Computed properties of SrPd2In (R-3m)

The starting structure is a calculated one from the Alexandria database (agm002383401).

Structure relaxed by r2SCAN in our DFT code. Relaxed separately: the hybrid HSE06 (our DFT code).

Computing times, on virtual CPUs of a shared AMD EPYC server
Method | k-points | One run
r2SCAN (our DFT code) | 10×10×10 | 55 s on 1 CPU
r2SCAN+SOC (our DFT code) | 10×10×10 | 67 s on 2 CPUs
HSE06 (our DFT code) | 8×8×8 | 41 s on 6 CPUs
One run is the wall time to compute the 4-atom cell from scratch, at fixed geometry with those k-points, plus any analysis of its bands, orbitals and charges, which differs between methods.

The plasma energy is the unscreened one, from the bands' slopes on the Fermi surface, which was sampled on a fine grid of its own, and not on the k-mesh. It is not the plasmon's energy, which is shifted by transitions between bands. Among metals that have been measured, Drude fits to optical data mostly come within 10% of such values for simple and noble metals. They are up to about 40% lower for transition metals and their compounds, and lower still for strongly correlated ones. The mean over directions is a root mean square, and can be far from the value in any one direction: here the values in the basal plane and along c differ by a factor of up to 1.7. The resistivity is only the part that phonons cause in a perfect, ordered crystal, by the Boltzmann equation with harmonic phonons and no thermal expansion. In tests, half of 74 compounds measured 1.1 to 2 times r2SCAN's value, or 1.2 to 2.1 times PBEsol's, in part from their defects. A quarter measured more, carbides often several times as much, and a few about a third less than was computed. The mean over directions is the inverse of the mean conductivity, and is near a polycrystal's value. HSE06 tends to make a metal's bands too wide and its moments too large, so a GGA is often nearer to measurement.

Trigonal, R-3m (No. 166, hexagonal axes), with a = 4.629 Å, c = 15.507 Å
Sr 3a (0, 0, 0)
Pd 6c (0, 0, 0.1982)
In 3b (0, 0, 1/2)

Method | Formation energy (eV/atom) | Volume per atom (Å³) | Resistivity from phonons at 300 K (mean over directions), in μΩ cm | Drude plasma energy (mean over directions), in eV
r2SCAN | −0.697 | 23.98 | 9.71 | 6.12
HSE06 | −0.794 | 24.21 | n/a | n/a

It has no band gap in r2SCAN. It has none in HSE06 either. LDA in the program Quantum ESPRESSO disagrees on the volume per atom, giving 22.28 Å³.

At 0 K, r2SCAN finds no imaginary vibration in a supercell of 256 atoms.